Relaxed structures: WMoSi4

In WMoSi4, one Si atom in 24 (next to 3 Mo, 5 Si and 2 W) was replaced by Ga or Ge. All runs used one cell of 36 atoms, in which the atoms and the lattice relaxed.

Ga substituting for Si (next to 3 Mo, 5 Si and 2 W) in WMoSi4 (Imma), 1 in 24, relaxed in PBEsol:
36
Lattice="0 7.8526 -0.0004 6.7802 3.9265 -4.5215 -6.7802 -3.9261 -4.5211" pbc="T T T"
W 0 1.963 -7.913
Si -0.003 4.589 -7.909
Si 0.012 7.183 -7.899
Mo -4.52 -1.965 -5.652
Si -2.263 -0.666 -5.656
W -2.256 1.963 -5.651
W 2.26 2.009 -5.651
Si -2.257 4.588 -5.656
Si 2.26 4.614 -5.655
Mo -0.036 5.869 -5.652
Mo 4.556 5.869 -5.652
Ga 2.26 7.209 -5.659
Si -4.52 0.657 -5.647
Si -0.003 0.67 -5.648
Si -4.52 3.265 -5.646
Si -0.002 3.269 -5.648
Si 4.522 3.269 -5.648
Si 4.523 8.522 -5.648
Si -4.52 -0.656 -3.394
Si -2.257 0.663 -3.387
Mo -4.52 1.943 -3.429
Mo 0 1.963 -3.39
Si -2.272 3.256 -3.377
Si 2.26 3.265 -3.388
Si -4.52 4.596 -3.398
Si -0.003 4.585 -3.395
Si 4.523 4.585 -3.395
W -2.26 5.889 -3.392
W 2.26 5.869 -3.353
Si 0.012 7.186 -3.406
Si 4.508 7.186 -3.406
Si 2.26 8.524 -3.386
Mo 4.52 9.815 -3.391
Si -0.003 0.661 -1.135
Si 0.003 3.26 -1.135
W -0.004 5.889 -1.13

Ge substituting for Si (next to 3 Mo, 5 Si and 2 W) in WMoSi4 (Imma), 1 in 24, relaxed in PBEsol:
36
Lattice="0 7.8327 -0.0001 6.7914 3.9164 -4.5267 -6.7914 -3.9162 -4.5266" pbc="T T T"
W 0.001 1.957 -7.922
Si -0.001 4.582 -7.918
Si 0 7.163 -7.918
Mo -4.528 -1.957 -5.659
Si -2.268 -0.668 -5.662
Si -4.528 0.658 -5.654
Si -0.025 0.675 -5.654
W -2.267 1.958 -5.657
W 2.264 1.981 -5.657
Si -4.528 3.251 -5.654
Si -0.002 3.255 -5.654
Si 4.53 3.255 -5.654
Si -2.263 4.581 -5.663
Si 2.264 4.568 -5.661
Mo -0.018 5.866 -5.659
Mo 4.546 5.866 -5.659
Ge 2.264 7.177 -5.665
Si 4.552 8.508 -5.654
Si -4.528 -0.66 -3.397
Si -2.263 0.666 -3.391
Mo -4.528 1.949 -3.411
Mo 0.001 1.957 -3.394
Si -2.264 3.247 -3.391
Si 2.264 3.252 -3.392
Si -4.528 4.592 -3.424
Si -0.001 4.578 -3.399
Si 4.529 4.578 -3.399
W -2.265 5.873 -3.396
W 2.264 5.865 -3.379
Si 0.001 7.167 -3.4
Si 4.526 7.167 -3.4
Si 2.264 8.511 -3.367
Mo 4.527 9.789 -3.394
Si -0.001 0.664 -1.136
Si 0.004 3.248 -1.136
W 0.003 5.874 -1.131
